Monoclinic W3MoSe4Te2S2 from first principles

This crystal was derived from W3MoSe4Te4 (Pm; itself made from WSe2 by substitution) by replacing 50% of the Te by S in an ordered pattern.

Structure relaxed by PBE+D3(BJ) in the program GPAW. Also run on that structure: the hybrid HSEsol (VASP). Relaxed separately: the machine-learned potential PET-OMat-S+D3(BJ).

Computing times, on virtual CPUs of a shared server
Method | k-points | One run
PBE+D3(BJ) (GPAW) | 4×8×2 | 2 min on 4 CPUs
r2SCAN+rVV10 (VASP) | 4×8×2 | not given
HSEsol (VASP) | 3×4×1 | not given
PET-OMat-S+D3(BJ) | n/a | under 1 s on 1 CPU
One run is the wall time to compute the 12-atom cell from scratch, at fixed geometry with those k-points, plus any analysis of its bands, orbitals and charges, which differs between methods.

The HSEsol k-mesh misses a band edge, which was reached by a step of 0.24 eV along the PBE+D3(BJ) bands. Spin-orbit coupling is left out of the properties listed below, though the crystal holds Te and W. The formation energy's elemental references include the S8 molecule.

Property | Method and value
Band gap (eV) | PBE+D3(BJ) gives 0.63, HSEsol gives 1.09
Formation energy (eV/atom) | PBE+D3(BJ) gives −0.556, PET-OMat-S+D3(BJ) gives −0.549
Volume per atom (Å³) | PBE+D3(BJ) gives 20.23, PET-OMat-S+D3(BJ) gives 20.49
Bulk modulus (GPa) | PET-OMat-S+D3(BJ) gives 58

In PBE+D3(BJ) the gap is indirect; the valence edge is mainly W d and Mo d; the conduction edge is mainly Mo d and W d.

At 0 K, PET-OMat-S+D3(BJ) finds no imaginary vibration in a supercell of 24 atoms. Its PBE+D3(BJ) energy of mixing from W3MoSe4Te4 and W3MoSe4S4 in the Pm structure is +11 meV/atom.

The crystal is monoclinic (Pm). Its primitive cell in extended XYZ format, in Å:
12
Lattice="5.6942 0 -0.0575 0 3.2976 0 -0.1216 0 12.9279" pbc="T T T"
Se 1.839 0 11.388
Se 3.801 0 4.96
Se 4.637 1.649 7.996
Se 3.75 0 1.6
Mo 4.709 1.649 3.261
S 0.931 1.649 4.787
S 4.652 1.649 11.235
Te 1.783 0 7.838
Te 0.893 1.649 1.385
W 0.815 1.649 9.757
W 1.88 0 3.305
W 3.746 0 9.71